Relaxed structures: VNb2TaC4

A uniaxial stress strained VNb2TaC4 along [0001]. Positive strain is tensile. The atoms and the rest of the lattice relaxed, so that the only stress is the imposed one.

VNb2TaC4 (R3m), +0.5% uniaxial strain along [0001], relaxed in PBE (Quantum ESPRESSO):
{"group": "R3m", "cell": {"a": 3.121, "c": 30.532}, "sites": [["C", "3a", 0, 0, 0.123], ["C", "3a", 0, 0, 0.3718], ["C", "3a", 0, 0, 0.6288], ["C", "3a", 0, 0, 0.8766], ["Nb", "3a", 0, 0, 0.253], ["Nb", "3a", 0, 0, 0.5], ["Ta", "3a", 0, 0, 0.7471], ["V", "3a", 0, 0, 0.9997]]}

VNb2TaC4 (R3m), +1% uniaxial strain along [0001], relaxed in PBE (Quantum ESPRESSO):
{"group": "R3m", "cell": {"a": 3.117, "c": 30.684}, "sites": [["C", "3a", 0, 0, 0.123], ["C", "3a", 0, 0, 0.3718], ["C", "3a", 0, 0, 0.6288], ["C", "3a", 0, 0, 0.8766], ["Nb", "3a", 0, 0, 0.2529], ["Nb", "3a", 0, 0, 0.5], ["Ta", "3a", 0, 0, 0.7472], ["V", "3a", 0, 0, 0.9997]]}

VNb2TaC4 (R3m), +1.5% uniaxial strain along [0001], relaxed in PBE (Quantum ESPRESSO):
{"group": "R3m", "cell": {"a": 3.113, "c": 30.836}, "sites": [["C", "3a", 0, 0, 0.123], ["C", "3a", 0, 0, 0.3719], ["C", "3a", 0, 0, 0.6287], ["C", "3a", 0, 0, 0.8766], ["Nb", "3a", 0, 0, 0.2529], ["Nb", "3a", 0, 0, 0.5], ["Ta", "3a", 0, 0, 0.7472], ["V", "3a", 0, 0, 0.9997]]}

VNb2TaC4 (R3m), +1.5% uniaxial strain along [0001], other dimensions held, relaxed in PBE (Quantum ESPRESSO):
{"group": "R3m", "cell": {"a": 3.125, "c": 30.836}, "sites": [["C", "3a", 0, 0, 0.1235], ["C", "3a", 0, 0, 0.3713], ["C", "3a", 0, 0, 0.6281], ["C", "3a", 0, 0, 0.877], ["Nb", "3a", 0, 0, 0.5], ["Nb", "3a", 0, 0, 0.7471], ["Ta", "3a", 0, 0, 0.2528], ["V", "3a", 0, 0, 0.0003]]}
